Relaxed structures: TiNbO4

A uniaxial stress strained TiNbO4 along [100]. Positive strain is tensile. The atoms and the rest of the lattice relaxed, so that the only stress is the imposed one.

TiNbO4 (I-4m2), -0.75% uniaxial strain along [100], spin-polarized, relaxed in PBE (Quantum ESPRESSO):
{"group": "Imm2", "cell": {"a": 3.899, "b": 3.944, "c": 9.804}, "sites": [["Nb", "2a", 0, 0, 0.0016], ["O", "2a", 0, 0, 0.207], ["O", "2a", 0, 0, 0.793], ["O", "2b", 0, 0.5, 0.0418], ["O", "2b", 0, 0.5, 0.4578], ["Ti", "2b", 0, 0.5, 0.2488]]}

TiNbO4 (I-4m2), +0.75% uniaxial strain along [100], spin-polarized, relaxed in PBE (Quantum ESPRESSO):
{"group": "Imm2", "cell": {"a": 3.912, "b": 3.958, "c": 9.749}, "sites": [["Nb", "2a", 0, 0, 0.0016], ["O", "2a", 0, 0, 0.2079], ["O", "2a", 0, 0, 0.7922], ["O", "2b", 0, 0.5, 0.041], ["O", "2b", 0, 0.5, 0.4586], ["Ti", "2b", 0, 0.5, 0.2487]]}

TiNbO4 (I-4m2), +1.5% uniaxial strain along [100], spin-polarized, relaxed in PBE (Quantum ESPRESSO):
{"group": "Imm2", "cell": {"a": 3.896, "b": 3.987, "c": 9.71}, "sites": [["Nb", "2b", 0, 0.5, 0.0034], ["O", "2a", 0, 0, 0.0399], ["O", "2a", 0, 0, 0.4591], ["O", "2b", 0, 0.5, 0.209], ["O", "2b", 0, 0.5, 0.7914], ["Ti", "2a", 0, 0, 0.2472]]}

TiNbO4 (I-4m2), +1.5% uniaxial strain along [100], other dimensions held, spin-polarized, relaxed in PBE (Quantum ESPRESSO):
{"group": "Imm2", "cell": {"a": 3.928, "b": 3.987, "c": 9.776}, "sites": [["Nb", "2a", 0, 0, 0.002], ["O", "2a", 0, 0, 0.2072], ["O", "2a", 0, 0, 0.7928], ["O", "2b", 0, 0.5, 0.0411], ["O", "2b", 0, 0.5, 0.4586], ["Ti", "2b", 0, 0.5, 0.2483]]}
